Relaxed structures: Ca4Pd2N

In Ca4Pd2N, one N atom in 5 was replaced by H, F or P. All runs used one cell of 35 atoms, in which the atoms and the lattice relaxed.

Ca4Pd2N (I4/mmm), relaxed in r2SCAN+rVV10:
{"group": "I4/mmm", "cell": {"a": 4.69, "c": 14.637}, "sites": [["Ca", "4c", 0, 0.5, 0], ["Ca", "4e", 0, 0, 0.1665], ["N", "2a", 0, 0, 0], ["Pd", "4e", 0, 0, 0.3632]]}

Ca4Pd2N (I4/mmm), relaxed in HSE06:
{"group": "I4/mmm", "cell": {"a": 4.729, "c": 14.888}, "sites": [["Ca", "4c", 0, 0.5, 0], ["Ca", "4e", 0, 0, 0.1645], ["N", "2a", 0, 0, 0], ["Pd", "4e", 0, 0, 0.3617]]}

Ca4Pd2N (I4/mmm), relaxed in HSE12s:
{"group": "I4/mmm", "cell": {"a": 4.73, "c": 14.906}, "sites": [["Ca", "4c", 0, 0.5, 0], ["Ca", "4e", 0, 0, 0.1641], ["N", "2a", 0, 0, 0], ["Pd", "4e", 0, 0, 0.3614]]}

H substituting for N in Ca4Pd2N (I4/mmm), 1 in 5, relaxed in r2SCAN:
{"group": "I4/m", "cell": {"a": 10.452, "c": 14.924}, "sites": [["Ca", "4c", 0, 0.5, 0], ["Ca", "4e", 0, 0, 0.1849], ["Ca", "8h", 0.0996, 0.2029, 0.5], ["Ca", "8h", 0.1011, 0.2016, 0], ["Ca", "16i", 0.1052, 0.6972, 0.3343], ["H", "2a", 0, 0, 0], ["N", "8h", 0.1035, 0.6982, 0.5], ["Pd", "4e", 0, 0, 0.3699], ["Pd", "16i", 0.0947, 0.712, 0.1373]]}

H substituting for N in Ca4Pd2N (I4/mmm), 1 in 5, relaxed in PBEsol:
{"group": "I4/m", "cell": {"a": 10.354, "c": 14.798}, "sites": [["Ca", "4c", 0, 0.5, 0], ["Ca", "4e", 0, 0, 0.1843], ["Ca", "8h", 0.0996, 0.2029, 0.5], ["Ca", "8h", 0.1009, 0.2012, 0], ["Ca", "16i", 0.1049, 0.6977, 0.334], ["H", "2a", 0, 0, 0], ["N", "8h", 0.1038, 0.6983, 0.5], ["Pd", "4e", 0, 0, 0.3699], ["Pd", "16i", 0.0948, 0.7115, 0.1367]]}

H substituting for N in Ca4Pd2N (I4/mmm), 1 in 5, relaxed in r2SCAN+rVV10:
{"group": "I4/m", "cell": {"a": 10.402, "c": 14.853}, "sites": [["Ca", "4c", 0, 0.5, 0], ["Ca", "4e", 0, 0, 0.185], ["Ca", "8h", 0.0996, 0.2031, 0.5], ["Ca", "8h", 0.1009, 0.2012, 0], ["Ca", "16i", 0.1052, 0.6972, 0.3339], ["H", "2a", 0, 0, 0], ["N", "8h", 0.1038, 0.6983, 0.5], ["Pd", "4e", 0, 0, 0.3701], ["Pd", "16i", 0.0947, 0.7117, 0.1372]]}

H substituting for N in Ca4Pd2N (I4/mmm), 1 in 5, relaxed in HSE06:
{"group": "I4/m", "cell": {"a": 10.502, "c": 15.117}, "sites": [["Ca", "4c", 0, 0.5, 0], ["Ca", "4e", 0, 0, 0.1839], ["Ca", "8h", 0.0998, 0.2023, 0.5], ["Ca", "8h", 0.1016, 0.2032, 0], ["Ca", "16i", 0.1037, 0.6978, 0.3356], ["H", "2a", 0, 0, 0], ["N", "8h", 0.1026, 0.6983, 0.5], ["Pd", "4e", 0, 0, 0.3684], ["Pd", "16i", 0.0952, 0.7118, 0.1379]]}

H substituting for N in Ca4Pd2N (I4/mmm), 1 in 5, relaxed in HSE12s:
{"group": "I4/m", "cell": {"a": 10.513, "c": 15.126}, "sites": [["Ca", "4c", 0, 0.5, 0], ["Ca", "4e", 0, 0, 0.184], ["Ca", "8h", 0.0998, 0.2021, 0.5], ["Ca", "8h", 0.1018, 0.2037, 0], ["Ca", "16i", 0.1034, 0.6979, 0.3358], ["H", "2a", 0, 0, 0], ["N", "8h", 0.1023, 0.6984, 0.5], ["Pd", "4e", 0, 0, 0.3684], ["Pd", "16i", 0.0952, 0.7119, 0.138]]}

F substituting for N in Ca4Pd2N (I4/mmm), 1 in 5, relaxed in r2SCAN:
{"group": "I4/m", "cell": {"a": 10.47, "c": 14.91}, "sites": [["Ca", "4c", 0, 0.5, 0], ["Ca", "4e", 0, 0, 0.1855], ["Ca", "8h", 0.0998, 0.203, 0.5], ["Ca", "8h", 0.1015, 0.2027, 0], ["Ca", "16i", 0.1053, 0.6977, 0.3343], ["F", "2a", 0, 0, 0], ["N", "8h", 0.1029, 0.6984, 0.5], ["Pd", "4e", 0, 0, 0.3702], ["Pd", "16i", 0.0946, 0.712, 0.1372]]}

F substituting for N in Ca4Pd2N (I4/mmm), 1 in 5, relaxed in PBEsol:
{"group": "I4/m", "cell": {"a": 10.377, "c": 14.787}, "sites": [["Ca", "4c", 0, 0.5, 0], ["Ca", "4e", 0, 0, 0.1858], ["Ca", "8h", 0.0998, 0.2031, 0.5], ["Ca", "8h", 0.1014, 0.2025, 0], ["Ca", "16i", 0.105, 0.698, 0.3341], ["F", "2a", 0, 0, 0], ["N", "8h", 0.1031, 0.6985, 0.5], ["Pd", "4e", 0, 0, 0.3708], ["Pd", "16i", 0.0948, 0.7115, 0.1367]]}

F substituting for N in Ca4Pd2N (I4/mmm), 1 in 5, relaxed in r2SCAN+rVV10:
{"group": "I4/m", "cell": {"a": 10.422, "c": 14.834}, "sites": [["Ca", "4c", 0, 0.5, 0], ["Ca", "4e", 0, 0, 0.1853], ["Ca", "8h", 0.0998, 0.2031, 0.5], ["Ca", "8h", 0.1014, 0.2024, 0], ["Ca", "16i", 0.1052, 0.6978, 0.3339], ["F", "2a", 0, 0, 0], ["N", "8h", 0.103, 0.6985, 0.5], ["Pd", "4e", 0, 0, 0.3703], ["Pd", "16i", 0.0947, 0.7118, 0.1371]]}

F substituting for N in Ca4Pd2N (I4/mmm), 1 in 5, relaxed in HSE06:
{"group": "I4/m", "cell": {"a": 10.513, "c": 15.121}, "sites": [["Ca", "4c", 0, 0.5, 0], ["Ca", "4e", 0, 0, 0.1857], ["Ca", "8h", 0.0998, 0.2026, 0.5], ["Ca", "8h", 0.1017, 0.2037, 0], ["Ca", "16i", 0.1042, 0.6981, 0.3357], ["F", "2a", 0, 0, 0], ["N", "8h", 0.1024, 0.6984, 0.5], ["Pd", "4e", 0, 0, 0.3694], ["Pd", "16i", 0.095, 0.712, 0.138]]}

F substituting for N in Ca4Pd2N (I4/mmm), 1 in 5, relaxed in HSE12s:
{"group": "I4/m", "cell": {"a": 10.515, "c": 15.142}, "sites": [["Ca", "4c", 0, 0.5, 0], ["Ca", "4e", 0, 0, 0.1859], ["Ca", "8h", 0.0998, 0.2025, 0.5], ["Ca", "8h", 0.1017, 0.2037, 0], ["Ca", "16i", 0.1042, 0.698, 0.336], ["F", "2a", 0, 0, 0], ["N", "8h", 0.1024, 0.6984, 0.5], ["Pd", "4e", 0, 0, 0.3694], ["Pd", "16i", 0.095, 0.7122, 0.1382]]}

P substituting for N in Ca4Pd2N (I4/mmm), 1 in 5, relaxed in r2SCAN:
{"group": "I4/m", "cell": {"a": 10.832, "c": 14.597}, "sites": [["Ca", "4c", 0, 0.5, 0], ["Ca", "4e", 0, 0, 0.1858], ["Ca", "8h", 0.1033, 0.8016, 0.5], ["Ca", "8h", 0.1076, 0.7808, 0], ["Ca", "16i", 0.0857, 0.3008, 0.3323], ["N", "8h", 0.0913, 0.2976, 0.5], ["P", "2a", 0, 0, 0], ["Pd", "4e", 0, 0, 0.3755], ["Pd", "16i", 0.0999, 0.3021, 0.1329]]}

P substituting for N in Ca4Pd2N (I4/mmm), 1 in 5, relaxed in PBEsol:
{"group": "I4/m", "cell": {"a": 10.739, "c": 14.444}, "sites": [["Ca", "4c", 0, 0.5, 0], ["Ca", "4e", 0, 0, 0.1861], ["Ca", "8h", 0.1036, 0.8012, 0.5], ["Ca", "8h", 0.1078, 0.7811, 0], ["Ca", "16i", 0.0863, 0.3007, 0.332], ["N", "8h", 0.0911, 0.2978, 0.5], ["P", "2a", 0, 0, 0], ["Pd", "4e", 0, 0, 0.3771], ["Pd", "16i", 0.0995, 0.3005, 0.1316]]}

P substituting for N in Ca4Pd2N (I4/mmm), 1 in 5, relaxed in r2SCAN+rVV10:
{"group": "I4/m", "cell": {"a": 10.782, "c": 14.522}, "sites": [["Ca", "4c", 0, 0.5, 0], ["Ca", "4e", 0, 0, 0.1863], ["Ca", "8h", 0.1036, 0.8014, 0.5], ["Ca", "8h", 0.1075, 0.7807, 0], ["Ca", "16i", 0.0861, 0.3006, 0.3318], ["N", "8h", 0.091, 0.2977, 0.5], ["P", "2a", 0, 0, 0], ["Pd", "4e", 0, 0, 0.3764], ["Pd", "16i", 0.1001, 0.3011, 0.1325]]}

P substituting for N in Ca4Pd2N (I4/mmm), 1 in 5, relaxed in HSE06:
{"group": "I4/m", "cell": {"a": 10.863, "c": 14.809}, "sites": [["Ca", "4c", 0, 0.5, 0], ["Ca", "4e", 0, 0, 0.1839], ["Ca", "8h", 0.1026, 0.8019, 0.5], ["Ca", "8h", 0.1078, 0.781, 0], ["Ca", "16i", 0.0868, 0.3005, 0.3339], ["N", "8h", 0.0918, 0.2977, 0.5], ["P", "2a", 0, 0, 0], ["Pd", "4e", 0, 0, 0.3731], ["Pd", "16i", 0.1003, 0.3019, 0.1347]]}

P substituting for N in Ca4Pd2N (I4/mmm), 1 in 5, relaxed in HSE12s:
{"group": "I4/m", "cell": {"a": 10.869, "c": 14.831}, "sites": [["Ca", "4c", 0, 0.5, 0], ["Ca", "4e", 0, 0, 0.1838], ["Ca", "8h", 0.1023, 0.802, 0.5], ["Ca", "8h", 0.1081, 0.7809, 0], ["Ca", "16i", 0.087, 0.3004, 0.3342], ["N", "8h", 0.0919, 0.2977, 0.5], ["P", "2a", 0, 0, 0], ["Pd", "4e", 0, 0, 0.3728], ["Pd", "16i", 0.1005, 0.3022, 0.135]]}
